Crystal record: Mg2Bi2O7 (C2/m)

Mg2Bi2O7 was built from Mg2As2O7 (C2/m) by replacing As by Bi.

Structure relaxed by r2SCAN in the program VASP. Also run on that structure: the hybrid HSE06@PBE (GPAW). Relaxed separately: PBEsol (VASP) and the machine-learned potential SevenNet-0.

Computing times, on virtual CPUs of a shared AMD EPYC server
Method | k-points | One run
r2SCAN (VASP) | 5×5×6 | not given
r2SCAN (GPAW) | 5×5×6 | 6.9 min on 8 CPUs
PBEsol (VASP) | 5×5×6 | not given
LAK (VASP) | 5×5×6 | not given
HSE06@PBE (GPAW) | 3×3×3 | 3.7 min on 4 CPUs
SevenNet-0 | n/a | under 1 s on 1 CPU
One run is the wall time to compute the 11-atom cell from scratch, at fixed geometry with those k-points, plus any analysis of its bands, orbitals and charges, which differs between methods.

A machine-learned potential finds that this structure, once disturbed, distorts and gains at least 63 meV per atom. Spin-orbit coupling is left out of the properties listed below, though the crystal holds Bi.

Method | Band gap (eV) | Formation energy (eV/atom) | Volume per atom (Å³) | Harmonic-mean electron mass (m_e)
r2SCAN | 0.98 | −1.529 | 14.74 | 0.242
HSE06@PBE | 1.88 | n/a | n/a | n/a
PBEsol | 0.50 | −1.445 | 14.80 | 0.186
SevenNet-0 | n/a | −1.396 | 15.60 | n/a

In r2SCAN the gap is indirect; the valence edge is mainly O p; the conduction edge is mainly O p and Bi s. In GPAW, r2SCAN gives a band gap of 1.07 eV.

At 0 K, SevenNet-0 finds it unstable against strain.

The crystal is monoclinic (C2/m). Its primitive cell in POSCAR format:
Mg2Bi2O7
1.0
3.4092 -4.5589 -0.0086
3.4092 4.5589 -0.0086
-1.1076 0 5.2184
O Mg Bi
7 2 2
Direct
0.4267 0.0475 0.6916
0.9525 0.5733 0.3084
0.5733 0.9525 0.3084
0.0475 0.4267 0.6916
0 0 0
0.4409 0.4409 0.2437
0.5591 0.5591 0.7563
0.6903 0.3097 0.5
0.3097 0.6903 0.5
0.2569 0.2569 0.8798
0.7431 0.7431 0.1202

Mg has 6 O at 2.04 to 2.24 Å; Bi has 5 O at 1.99 to 2.29 Å.